Relaxed structures: In2GaAlO6

Biaxial strain was applied to In2GaAlO6 in the (0001) plane. Positive strain is tensile. The atoms and the rest of the lattice relaxed, so that the only stress is the imposed one.

In2GaAlO6 (P-6m2), relaxed in PBE+D3(BJ) (SIESTA):
{"group": "P-6m2", "cell": {"a": 3.339, "c": 12.045}, "sites": [["Al", "1a", 0, 0, 0], ["Ga", "1d", "1/3", "2/3", 0.5], ["In", "2i", "2/3", "1/3", 0.2454], ["O", "1e", "2/3", "1/3", 0], ["O", "1f", "2/3", "1/3", 0.5], ["O", "2g", 0, 0, 0.1562], ["O", "2h", "1/3", "2/3", 0.3347]]}

In2GaAlO6 (P-6m2), +1.2% biaxial strain in the (0001) plane, relaxed in PBEsol (VASP):
{"group": "P-6m2", "cell": {"a": 3.333, "c": 11.851}, "sites": [["Al", "1a", 0, 0, 0], ["Ga", "1d", "1/3", "2/3", 0.5], ["In", "2i", "2/3", "1/3", 0.246], ["O", "1e", "2/3", "1/3", 0], ["O", "1f", "2/3", "1/3", 0.5], ["O", "2g", 0, 0, 0.1573], ["O", "2h", "1/3", "2/3", 0.3345]]}

In2GaAlO6 (P-6m2), +1.2% biaxial strain in the (0001) plane, relaxed in PBE+D3(BJ) (SIESTA):
{"group": "P-6m2", "cell": {"a": 3.38, "c": 11.917}, "sites": [["Al", "1a", 0, 0, 0], ["Ga", "1d", "1/3", "2/3", 0.5], ["In", "2i", "2/3", "1/3", 0.2454], ["O", "1e", "2/3", "1/3", 0], ["O", "1f", "2/3", "1/3", 0.5], ["O", "2g", 0, 0, 0.1571], ["O", "2h", "1/3", "2/3", 0.3337]]}

In2GaAlO6 (P-6m2), +2.4% biaxial strain in the (0001) plane, relaxed in PBEsol (VASP):
{"group": "P-6m2", "cell": {"a": 3.373, "c": 11.716}, "sites": [["Al", "1a", 0, 0, 0], ["Ga", "1d", "1/3", "2/3", 0.5], ["In", "2i", "2/3", "1/3", 0.2461], ["O", "1e", "2/3", "1/3", 0], ["O", "1f", "2/3", "1/3", 0.5], ["O", "2g", 0, 0, 0.1583], ["O", "2h", "1/3", "2/3", 0.3336]]}

In2GaAlO6 (P-6m2), +2.4% biaxial strain in the (0001) plane, relaxed in PBE+D3(BJ) (SIESTA):
{"group": "P-6m2", "cell": {"a": 3.42, "c": 11.78}, "sites": [["Al", "1a", 0, 0, 0], ["Ga", "1d", "1/3", "2/3", 0.5], ["In", "2i", "2/3", "1/3", 0.2455], ["O", "1e", "2/3", "1/3", 0], ["O", "1f", "2/3", "1/3", 0.5], ["O", "2g", 0, 0, 0.1581], ["O", "2h", "1/3", "2/3", 0.3328]]}

In2GaAlO6 (P-6m2), +3.6% biaxial strain in the (0001) plane, relaxed in PBEsol (VASP):
{"group": "P-6m2", "cell": {"a": 3.412, "c": 11.576}, "sites": [["Al", "1a", 0, 0, 0], ["Ga", "1d", "1/3", "2/3", 0.5], ["In", "2i", "2/3", "1/3", 0.2462], ["O", "1e", "2/3", "1/3", 0], ["O", "1f", "2/3", "1/3", 0.5], ["O", "2g", 0, 0, 0.1592], ["O", "2h", "1/3", "2/3", 0.3327]]}

In2GaAlO6 (P-6m2), +3.6% biaxial strain in the (0001) plane, relaxed in PBE+D3(BJ) (SIESTA):
{"group": "P-6m2", "cell": {"a": 3.46, "c": 11.642}, "sites": [["Al", "1a", 0, 0, 0], ["Ga", "1d", "1/3", "2/3", 0.5], ["In", "2i", "2/3", "1/3", 0.2455], ["O", "1e", "2/3", "1/3", 0], ["O", "1f", "2/3", "1/3", 0.5], ["O", "2g", 0, 0, 0.1591], ["O", "2h", "1/3", "2/3", 0.3318]]}

In2GaAlO6 (P-6m2), +3.6% biaxial strain in the (0001) plane, other dimensions held, relaxed in PBEsol (VASP):
{"group": "P-6m2", "cell": {"a": 3.412, "c": 11.985}, "sites": [["Al", "1a", 0, 0, 0], ["Ga", "1d", "1/3", "2/3", 0.5], ["In", "2i", "2/3", "1/3", 0.2458], ["O", "1e", "2/3", "1/3", 0], ["O", "1f", "2/3", "1/3", 0.5], ["O", "2g", 0, 0, 0.1577], ["O", "2h", "1/3", "2/3", 0.3337]]}

In2GaAlO6 (P-6m2), +3.6% biaxial strain in the (0001) plane, other dimensions held, relaxed in PBE+D3(BJ) (SIESTA):
{"group": "P-6m2", "cell": {"a": 3.46, "c": 12.044}, "sites": [["Al", "1a", 0, 0, 0], ["Ga", "1d", "1/3", "2/3", 0.5], ["In", "2i", "2/3", "1/3", 0.2451], ["O", "1e", "2/3", "1/3", 0], ["O", "1f", "2/3", "1/3", 0.5], ["O", "2g", 0, 0, 0.1575], ["O", "2h", "1/3", "2/3", 0.3328]]}
